Relaxed structures: MoSi3C4

In MoSi3C4, one Si atom in 12 (site 3 of 3) was replaced by Al or Sb. All runs used one cell of 32 atoms, in which the atoms and the lattice relaxed.

Al substituting for Si (site 3 of 3) in MoSi3C4 (P3m1), 1 in 12, relaxed in r2SCAN:
{"group": "P3m1", "cell": {"a": 6.238, "c": 10.545}, "sites": [["Al", "1a", 0, 0, 0.6871], ["C", "1a", 0, 0, 0.4916], ["C", "1a", 0, 0, 0.9868], ["C", "1b", "1/3", "2/3", 0.7461], ["C", "1c", "2/3", "1/3", 0.2745], ["C", "3d", 0.0002, 0.5001, 0.9848], ["C", "3d", 0.001, 0.5005, 0.5078], ["C", "3d", 0.1725, 0.3449, 0.2658], ["C", "3d", 0.3437, 0.1719, 0.7471], ["Mo", "1a", 0, 0, 0.1858], ["Mo", "3d", 0.5043, 0.0087, 0.182], ["Si", "1b", "1/3", "2/3", 0.9263], ["Si", "1c", "2/3", "1/3", 0.4537], ["Si", "3d", 0.1677, 0.3353, 0.4487], ["Si", "3d", 0.3339, 0.167, 0.9245], ["Si", "3d", 0.5016, 0.0031, 0.6912]]}

Al substituting for Si (site 3 of 3) in MoSi3C4 (P3m1), 1 in 12, relaxed in PBEsol:
{"group": "P3m1", "cell": {"a": 6.222, "c": 10.537}, "sites": [["Al", "1a", 0, 0, 0.6863], ["C", "1a", 0, 0, 0.4906], ["C", "1a", 0, 0, 0.9877], ["C", "1b", "1/3", "2/3", 0.7464], ["C", "1c", "2/3", "1/3", 0.2746], ["C", "3d", 0.0001, 0.5001, 0.9854], ["C", "3d", 0.0012, 0.5006, 0.5082], ["C", "3d", 0.1727, 0.3454, 0.2654], ["C", "3d", 0.3436, 0.1718, 0.7474], ["Mo", "1a", 0, 0, 0.1846], ["Mo", "3d", 0.5044, 0.0089, 0.1814], ["Si", "1b", "1/3", "2/3", 0.9267], ["Si", "1c", "2/3", "1/3", 0.4539], ["Si", "3d", 0.1681, 0.3361, 0.4483], ["Si", "3d", 0.3339, 0.1669, 0.925], ["Si", "3d", 0.5013, 0.0026, 0.6913]]}

Sb substituting for Si (site 3 of 3) in MoSi3C4 (P3m1), 1 in 12, relaxed in r2SCAN:
{"group": "P3m1", "cell": {"a": 6.233, "c": 10.739}, "sites": [["C", "1a", 0, 0, 0.489], ["C", "1a", 0, 0, 0.9794], ["C", "1b", "1/3", "2/3", 0.7458], ["C", "1c", "2/3", "1/3", 0.2746], ["C", "3d", 0.0004, 0.5002, 0.5092], ["C", "3d", 0.0015, 0.5008, 0.9825], ["C", "3d", 0.1715, 0.343, 0.2689], ["C", "3d", 0.3567, 0.1783, 0.7509], ["Mo", "1a", 0, 0, 0.1827], ["Mo", "3d", 0.5038, 0.0076, 0.1817], ["Sb", "1a", 0, 0, 0.6856], ["Si", "1b", "1/3", "2/3", 0.9276], ["Si", "1c", "2/3", "1/3", 0.4503], ["Si", "3d", 0.0013, 0.5006, 0.6879], ["Si", "3d", 0.1704, 0.3408, 0.4435], ["Si", "3d", 0.3362, 0.1681, 0.933]]}

Sb substituting for Si (site 3 of 3) in MoSi3C4 (P3m1), 1 in 12, relaxed in PBEsol:
{"group": "P3m1", "cell": {"a": 6.211, "c": 10.733}, "sites": [["C", "1a", 0, 0, 0.4885], ["C", "1a", 0, 0, 0.9808], ["C", "1b", "1/3", "2/3", 0.7465], ["C", "1c", "2/3", "1/3", 0.2745], ["C", "3d", 0.0004, 0.5002, 0.5095], ["C", "3d", 0.0017, 0.5008, 0.9835], ["C", "3d", 0.1709, 0.3418, 0.2681], ["C", "3d", 0.3568, 0.1784, 0.7518], ["Mo", "1a", 0, 0, 0.1809], ["Mo", "3d", 0.5036, 0.0072, 0.1806], ["Sb", "1a", 0, 0, 0.6849], ["Si", "1b", "1/3", "2/3", 0.9278], ["Si", "1c", "2/3", "1/3", 0.4504], ["Si", "3d", 0.0016, 0.5008, 0.688], ["Si", "3d", 0.1706, 0.3412, 0.4433], ["Si", "3d", 0.3362, 0.1681, 0.9331]]}
